Relaxed structures: TlCu2InCl6

Hydrostatic pressure was applied to TlCu2InCl6. The atoms and the lattice relaxed at each pressure.

TlCu2InCl6 (R-3), relaxed in vdW-DF-cx (SIESTA):
{"group": "R-3", "cell": {"a": 6.682, "c": 21.169}, "sites": [["Cl", "18f", 0.0099, 0.3538, 0.0987], ["Cu", "6c", 0, 0, 0.2161], ["In", "3b", 0, 0, 0.5], ["Tl", "3a", 0, 0, 0]]}

TlCu2InCl6 (R-3), at 1 GPa, relaxed in HSE06 (our DFT code):
{"group": "R-3", "cell": {"a": 6.768, "c": 20.483}, "sites": [["Cl", "18f", 0.017, 0.6401, 0.095], ["Cu", "6c", 0, 0, 0.2277], ["In", "3b", 0, 0, 0.5], ["Tl", "3a", 0, 0, 0]]}

TlCu2InCl6 (R-3), at 1 GPa, relaxed in PBEsol (our DFT code):
{"group": "R-3", "cell": {"a": 6.688, "c": 19.771}, "sites": [["Cl", "18f", 0.0103, 0.6386, 0.0933], ["Cu", "6c", 0, 0, 0.2307], ["In", "3b", 0, 0, 0.5], ["Tl", "3a", 0, 0, 0]]}

TlCu2InCl6 (R-3), at 1 GPa, relaxed in r2SCAN (our DFT code):
{"group": "R-3", "cell": {"a": 6.806, "c": 19.41}, "sites": [["Cl", "18f", 0.0124, 0.6304, 0.0915], ["Cu", "6c", 0, 0, 0.2322], ["In", "3b", 0, 0, 0.5], ["Tl", "3a", 0, 0, 0]]}

TlCu2InCl6 (R-3), at 1 GPa, relaxed in vdW-DF-cx (SIESTA) (doubtful: it relaxed to a cell whose proportions differ from the given one's by over 8%):
{"group": "R-3", "cell": {"a": 6.891, "c": 18.543}, "sites": [["Cl", "18f", 0.0103, 0.3819, 0.0887], ["Cu", "6c", 0, 0, 0.2263], ["In", "3b", 0, 0, 0.5], ["Tl", "3a", 0, 0, 0]]}

TlCu2InCl6 (R-3), at 2 GPa, relaxed in HSE06 (our DFT code):
{"group": "R-3", "cell": {"a": 6.807, "c": 19.279}, "sites": [["Cl", "18f", 0.0165, 0.6323, 0.0911], ["Cu", "6c", 0, 0, 0.2312], ["In", "3b", 0, 0, 0.5], ["Tl", "3a", 0, 0, 0]]}

TlCu2InCl6 (R-3), at 2 GPa, relaxed in PBEsol (our DFT code):
{"group": "R-3", "cell": {"a": 6.745, "c": 18.528}, "sites": [["Cl", "18f", 0.0099, 0.6293, 0.0891], ["Cu", "6c", 0, 0, 0.2339], ["In", "3b", 0, 0, 0.5], ["Tl", "3a", 0, 0, 0]]}

TlCu2InCl6 (R-3), at 2 GPa, relaxed in r2SCAN (our DFT code):
{"group": "R-3", "cell": {"a": 6.819, "c": 18.58}, "sites": [["Cl", "18f", 0.012, 0.3853, 0.089], ["Cu", "6c", 0, 0, 0.2342], ["In", "3b", 0, 0, 0.5], ["Tl", "3a", 0, 0, 0]]}

TlCu2InCl6 (R-3), at 2 GPa, relaxed in vdW-DF-cx (SIESTA) (doubtful: it relaxed to a cell whose proportions differ from the given one's by over 8%):
{"group": "R-3", "cell": {"a": 6.894, "c": 17.789}, "sites": [["Cl", "18f", 0.009, 0.626, 0.087], ["Cu", "6c", 0, 0, 0.2255], ["In", "3b", 0, 0, 0.5], ["Tl", "3a", 0, 0, 0]]}

TlCu2InCl6 (R-3), at 4 GPa, relaxed in HSE06 (our DFT code):
{"group": "R-3", "cell": {"a": 6.805, "c": 18.061}, "sites": [["Cl", "18f", 0.0152, 0.3869, 0.0877], ["Cu", "6c", 0, 0, 0.2331], ["In", "3b", 0, 0, 0.5], ["Tl", "3a", 0, 0, 0]]}

TlCu2InCl6 (R-3), at 4 GPa, relaxed in PBEsol (our DFT code):
{"group": "R-3", "cell": {"a": 6.744, "c": 17.438}, "sites": [["Cl", "18f", 0.0084, 0.6268, 0.0867], ["Cu", "6c", 0, 0, 0.2339], ["In", "3b", 0, 0, 0.5], ["Tl", "3a", 0, 0, 0]]}

TlCu2InCl6 (R-3), at 4 GPa, relaxed in r2SCAN (our DFT code):
{"group": "R-3", "cell": {"a": 6.8, "c": 17.643}, "sites": [["Cl", "18f", 0.0106, 0.6256, 0.087], ["Cu", "6c", 0, 0, 0.2341], ["In", "3b", 0, 0, 0.5], ["Tl", "3a", 0, 0, 0]]}
